Orthorhombic CdPtSn2O6 from first principles

The starting structure is a calculated one, made by putting other elements into a structure from the Materials Project or the Crystallography Open Database and relaxing it with the learned potential PET-OMat.

The geometry is from r2SCAN (our DFT code, 500 eV cutoff) under symmetry constraints. Values from PBEsol (our DFT code), the machine-learned potential SevenNet-l3i5 and the hybrid HSE06 (our DFT code) follow a separate relaxation.

Computing times, on virtual CPUs of a shared Intel Xeon server
Method | k-points | One run
r2SCAN (our DFT code) | 5×5×10 | 83 s on 1 CPU
PBEsol (our DFT code) | 5×5×10 | 58 s on 1 CPU
r2SCAN-L (VASP) | 5×5×10 | not given
r2SCAN+rVV10 (our DFT code) | 5×5×10 | 56 s on 1 CPU
HSE06 (our DFT code) | 5×5×10 | 78 s on 4 CPUs
HISS (our DFT code) | 5×5×10 | 82 s on 4 CPUs
SevenNet-l3i5 | n/a | under 1 s on 1 CPU
One run is the wall time to compute the 10-atom cell from scratch, at fixed geometry with those k-points, plus any analysis of its bands, orbitals and charges, which differs between methods.

The density of states is a broadened average over interpolated bands, and can be 20% or more from the value at the Fermi level itself.

The crystal is orthorhombic (Cmmm). Its primitive cell in POSCAR format:
CdPtSn2O6
1.0
3.7454 -5.1769 0
3.7454 5.1769 0
0 0 3.2465
O Cd Sn Pt
6 1 2 1
Direct
0.8361 0.1639 0.5
0.1639 0.8361 0.5
0.8282 0.5701 0
0.1718 0.4299 0
0.5701 0.8282 0
0.4299 0.1718 0
0 0 0
0 0.5 0.5
0.5 0 0.5
0.5 0.5 0

Property | Method and value
Formation energy (eV/atom) | r2SCAN gives −1.465, PBEsol gives −1.336, SevenNet-l3i5 gives −1.259, HSE06 gives −1.318
Volume per atom (Å³) | r2SCAN gives 12.59, PBEsol gives 12.60, SevenNet-l3i5 gives 13.19, HSE06 gives 12.50
Bulk modulus (GPa) | PBEsol gives 171, SevenNet-l3i5 gives 152
Density of states at E_F (states/eV per atom) | r2SCAN gives 0.06, PBEsol gives 0.07
Shear modulus (GPa) | PBEsol gives 62, SevenNet-l3i5 gives 57
Debye temperature from elasticity (K) | PBEsol gives 388, SevenNet-l3i5 gives 376
Highest phonon at Γ (cm⁻¹) | r2SCAN gives 727, PBEsol gives 704, SevenNet-l3i5 gives 685, HSE06 gives 757

It has no band gap in r2SCAN.

At 0 K, r2SCAN finds no imaginary vibration at the zone centre.